Crystal record: Ta3W4 (I4/mmm)

The starting structure is a calculated one from the Alexandria database (agm003258777).

How was it computed?
Structure relaxed by r2SCAN in our DFT code. Also run on that structure: the hybrid HSE12 (our DFT code). Relaxed separately: PBEsol (our DFT code) and the machine-learned potential PET-MAD-S 1.6.

Computing times, on virtual CPUs of a shared AMD EPYC server
Method | k-points | One run
r2SCAN (our DFT code) | 12×12×12 | 2.2 min on 1 CPU
r2SCAN (VASP) | 12×12×12 | not given
PBEsol (our DFT code) | 12×12×12 | 77 s on 1 CPU
r2SCAN+SOC (our DFT code) | 12×12×12 | 2.5 min on 2 CPUs
HSE06 (our DFT code) | 11×11×11 | 64 s on 16 CPUs
HSE12 (our DFT code) | 11×11×11 | 88 s on 16 CPUs
PET-MAD-S 1.6 | n/a | under 1 s on 1 CPU
One run is the wall time to compute the 7-atom cell from scratch, at fixed geometry with those k-points, plus any analysis of its bands, orbitals and charges, which differs between methods.

HSE12 tends to make a metal's bands too wide and its moments too large, so a GGA is often nearer to measurement. HSE12 is a refit of the screened hybrid HSE06, with more exact exchange. The density of states is a broadened average over interpolated bands, and can be 20% or more from the value at the Fermi level itself.

Where are the atoms?
The crystal is tetragonal (I4/mmm). Its primitive cell in fractional coordinates:
a, b, c = 3.205, 3.205, 11.593 Å; α, β, γ = 97.94°, 82.06°, 90°
Ta 0 0 0
Ta 0.2879 0.7121 0.4241
Ta 0.7121 0.2879 0.5759
W 0.1399 0.8601 0.7202
W 0.8601 0.1399 0.2798
W 0.4276 0.5724 0.1447
W 0.5724 0.4276 0.8553

What does the calculation predict?
Property | r2SCAN | PBEsol | PET-MAD-S 1.6 | HSE12
Formation energy (eV/atom) | −0.096 | −0.097 | −0.074 | n/a
Volume per atom (Å³) | 16.68 | 16.41 | 16.76 | n/a
Bulk modulus (GPa) | n/a | 269 | 189 | n/a
Density of states at E_F (states/eV per atom) | 0.52 | 0.52 | n/a | 0.44
Shear modulus (GPa) | n/a | 121 | 89 | n/a
Debye temperature from elasticity (K) | n/a | 336 | 288 | n/a
Highest phonon at Γ (cm⁻¹) | n/a | 208 | 181 | n/a

It has no band gap in r2SCAN, and the states at the Fermi level are mainly Ta d and W d. It has none in HSE06 or HSE12 either.

What is known of its stability?
At 0 K, PBEsol finds no imaginary vibration at the zone centre.